Relaxed structures: Ba3Sr4

In Ba3Sr4, one Sr atom in 20 (next to 6 Ba and 8 Sr) was replaced by K, La or Ta. All runs used one cell of 35 atoms, in which the atoms and the lattice relaxed.

Ba3Sr4 (I4/mmm), relaxed in PBEsol:
{"group": "I4/mmm", "cell": {"a": 4.796, "c": 32.995}, "sites": [["Ba", "2a", 0, 0, 0], ["Ba", "4e", 0, 0, 0.2871], ["Sr", "4e", 0, 0, 0.1406], ["Sr", "4e", 0, 0, 0.4279]]}

Ba3Sr4 (I4/mmm), relaxed in HSE06:
{"group": "I4/mmm", "cell": {"a": 5.137, "c": 32.663}, "sites": [["Ba", "2a", 0, 0, 0], ["Ba", "4e", 0, 0, 0.2884], ["Sr", "4e", 0, 0, 0.1398], ["Sr", "4e", 0, 0, 0.4277]]}

K substituting for Sr (next to 6 Ba and 8 Sr) in Ba3Sr4 (I4/mmm), 1 in 20, relaxed in r2SCAN:
{"group": "I4", "cell": {"a": 11.25, "c": 33.372}, "sites": [["Ba", "2a", 0, 0, 0.3141], ["Ba", "2a", 0, 0, 0.5981], ["Ba", "2a", 0, 0, 0.8897], ["Ba", "8c", 0.0988, 0.3025, 0.8131], ["Ba", "8c", 0.1015, 0.2993, 0.388], ["Ba", "8c", 0.1016, 0.2989, 0.0994], ["K", "2a", 0, 0, 0.7403], ["Sr", "2a", 0, 0, 0.0274], ["Sr", "2a", 0, 0, 0.1707], ["Sr", "2a", 0, 0, 0.46], ["Sr", "8c", 0.0959, 0.2939, 0.2404], ["Sr", "8c", 0.099, 0.3032, 0.6715], ["Sr", "8c", 0.1002, 0.3014, 0.5278], ["Sr", "8c", 0.1004, 0.3013, 0.9597]]}

K substituting for Sr (next to 6 Ba and 8 Sr) in Ba3Sr4 (I4/mmm), 1 in 20, relaxed in PBEsol:
{"group": "I4", "cell": {"a": 10.778, "c": 32.945}, "sites": [["Ba", "2a", 0, 0, 0.1144], ["Ba", "2a", 0, 0, 0.3986], ["Ba", "2a", 0, 0, 0.6888], ["Ba", "8c", 0.099, 0.3029, 0.6134], ["Ba", "8c", 0.1014, 0.2995, 0.1877], ["Ba", "8c", 0.1016, 0.2988, 0.8994], ["K", "2a", 0, 0, 0.5404], ["Sr", "2a", 0, 0, 0.2599], ["Sr", "2a", 0, 0, 0.8274], ["Sr", "2a", 0, 0, 0.9706], ["Sr", "8c", 0.0965, 0.2942, 0.0406], ["Sr", "8c", 0.0991, 0.3037, 0.4714], ["Sr", "8c", 0.1, 0.3014, 0.328], ["Sr", "8c", 0.1004, 0.301, 0.7594]]}

K substituting for Sr (next to 6 Ba and 8 Sr) in Ba3Sr4 (I4/mmm), 1 in 20, relaxed in HSE06:
{"group": "I4", "cell": {"a": 11.496, "c": 32.839}, "sites": [["Ba", "2a", 0, 0, 0.3124], ["Ba", "2a", 0, 0, 0.5979], ["Ba", "2a", 0, 0, 0.8907], ["Ba", "8c", 0.0992, 0.3025, 0.8126], ["Ba", "8c", 0.1006, 0.2991, 0.0994], ["Ba", "8c", 0.1013, 0.2988, 0.389], ["K", "2a", 0, 0, 0.7399], ["Sr", "2a", 0, 0, 0.0275], ["Sr", "2a", 0, 0, 0.1711], ["Sr", "2a", 0, 0, 0.4604], ["Sr", "8c", 0.0963, 0.2962, 0.2397], ["Sr", "8c", 0.0994, 0.3018, 0.6713], ["Sr", "8c", 0.1, 0.3015, 0.9603], ["Sr", "8c", 0.1003, 0.3005, 0.5278]]}

La substituting for Sr (next to 6 Ba and 8 Sr) in Ba3Sr4 (I4/mmm), 1 in 20, relaxed in r2SCAN:
{"group": "I4", "cell": {"a": 11.068, "c": 33.716}, "sites": [["Ba", "2a", 0, 0, 0.3107], ["Ba", "2a", 0, 0, 0.5991], ["Ba", "2a", 0, 0, 0.8881], ["Ba", "8c", 0.0951, 0.3036, 0.1016], ["Ba", "8c", 0.0966, 0.3013, 0.3859], ["Ba", "8c", 0.0996, 0.2885, 0.8105], ["La", "2a", 0, 0, 0.7421], ["Sr", "2a", 0, 0, 0.0288], ["Sr", "2a", 0, 0, 0.1736], ["Sr", "2a", 0, 0, 0.4584], ["Sr", "8c", 0.0976, 0.3057, 0.2401], ["Sr", "8c", 0.0995, 0.2837, 0.6744], ["Sr", "8c", 0.0999, 0.3005, 0.9598], ["Sr", "8c", 0.1011, 0.298, 0.5274]]}

La substituting for Sr (next to 6 Ba and 8 Sr) in Ba3Sr4 (I4/mmm), 1 in 20, relaxed in PBEsol:
{"group": "I4", "cell": {"a": 10.641, "c": 33.086}, "sites": [["Ba", "2a", 0, 0, 0.3114], ["Ba", "2a", 0, 0, 0.6003], ["Ba", "2a", 0, 0, 0.887], ["Ba", "8c", 0.0964, 0.3024, 0.1016], ["Ba", "8c", 0.0967, 0.3013, 0.3857], ["Ba", "8c", 0.0993, 0.2898, 0.8105], ["La", "2a", 0, 0, 0.7417], ["Sr", "2a", 0, 0, 0.0287], ["Sr", "2a", 0, 0, 0.1735], ["Sr", "2a", 0, 0, 0.4583], ["Sr", "8c", 0.099, 0.304, 0.2405], ["Sr", "8c", 0.0992, 0.2876, 0.6744], ["Sr", "8c", 0.1, 0.2997, 0.9593], ["Sr", "8c", 0.1005, 0.2986, 0.5278]]}

La substituting for Sr (next to 6 Ba and 8 Sr) in Ba3Sr4 (I4/mmm), 1 in 20, relaxed in HSE06:
{"group": "I4", "cell": {"a": 11.334, "c": 33.005}, "sites": [["Ba", "2a", 0, 0, 0.31], ["Ba", "2a", 0, 0, 0.5974], ["Ba", "2a", 0, 0, 0.8899], ["Ba", "8c", 0.0938, 0.3054, 0.101], ["Ba", "8c", 0.095, 0.3033, 0.3872], ["Ba", "8c", 0.1012, 0.2839, 0.8103], ["La", "2a", 0, 0, 0.7419], ["Sr", "2a", 0, 0, 0.029], ["Sr", "2a", 0, 0, 0.1735], ["Sr", "2a", 0, 0, 0.4586], ["Sr", "8c", 0.095, 0.3091, 0.2397], ["Sr", "8c", 0.1003, 0.2994, 0.9606], ["Sr", "8c", 0.1005, 0.2794, 0.6741], ["Sr", "8c", 0.1015, 0.2977, 0.5268]]}

Ta substituting for Sr (next to 6 Ba and 8 Sr) in Ba3Sr4 (I4/mmm), 1 in 20, relaxed in r2SCAN:
{"group": "I4", "cell": {"a": 11.049, "c": 33.135}, "sites": [["Ba", "2a", 0, 0, 0.3095], ["Ba", "2a", 0, 0, 0.5943], ["Ba", "2a", 0, 0, 0.8867], ["Ba", "8c", 0.0897, 0.3051, 0.383], ["Ba", "8c", 0.0899, 0.3084, 0.105], ["Ba", "8c", 0.0959, 0.2629, 0.8045], ["Sr", "2a", 0, 0, 0.0308], ["Sr", "2a", 0, 0, 0.1745], ["Sr", "2a", 0, 0, 0.4562], ["Sr", "8c", 0.0809, 0.3067, 0.2402], ["Sr", "8c", 0.0937, 0.2484, 0.6814], ["Sr", "8c", 0.1005, 0.2964, 0.9593], ["Sr", "8c", 0.1011, 0.2992, 0.5265], ["Ta", "2a", 0, 0, 0.7483]]}

Ta substituting for Sr (next to 6 Ba and 8 Sr) in Ba3Sr4 (I4/mmm), 1 in 20, relaxed in PBEsol:
{"group": "I4", "cell": {"a": 10.657, "c": 32.331}, "sites": [["Ba", "2a", 0, 0, 0.1102], ["Ba", "2a", 0, 0, 0.3928], ["Ba", "2a", 0, 0, 0.684], ["Ba", "8c", 0.0894, 0.3062, 0.1825], ["Ba", "8c", 0.0929, 0.308, 0.9048], ["Ba", "8c", 0.0974, 0.2639, 0.6049], ["Sr", "2a", 0, 0, 0.256], ["Sr", "2a", 0, 0, 0.8313], ["Sr", "2a", 0, 0, 0.9744], ["Sr", "8c", 0.0809, 0.3064, 0.0408], ["Sr", "8c", 0.0924, 0.2477, 0.4818], ["Sr", "8c", 0.1008, 0.3017, 0.3263], ["Sr", "8c", 0.101, 0.2947, 0.7583], ["Ta", "2a", 0, 0, 0.5532]]}

Ta substituting for Sr (next to 6 Ba and 8 Sr) in Ba3Sr4 (I4/mmm), 1 in 20, relaxed in HSE06:
{"group": "I4", "cell": {"a": 11.289, "c": 32.612}, "sites": [["Ba", "2a", 0, 0, 0.309], ["Ba", "2a", 0, 0, 0.5942], ["Ba", "2a", 0, 0, 0.8918], ["Ba", "8c", 0.0898, 0.3094, 0.1038], ["Ba", "8c", 0.0904, 0.3071, 0.3845], ["Ba", "8c", 0.0967, 0.2576, 0.8041], ["Sr", "2a", 0, 0, 0.0311], ["Sr", "2a", 0, 0, 0.1742], ["Sr", "2a", 0, 0, 0.4564], ["Sr", "8c", 0.0795, 0.3101, 0.2399], ["Sr", "8c", 0.0942, 0.2472, 0.6805], ["Sr", "8c", 0.1007, 0.298, 0.961], ["Sr", "8c", 0.1017, 0.2975, 0.5264], ["Ta", "2a", 0, 0, 0.7431]]}
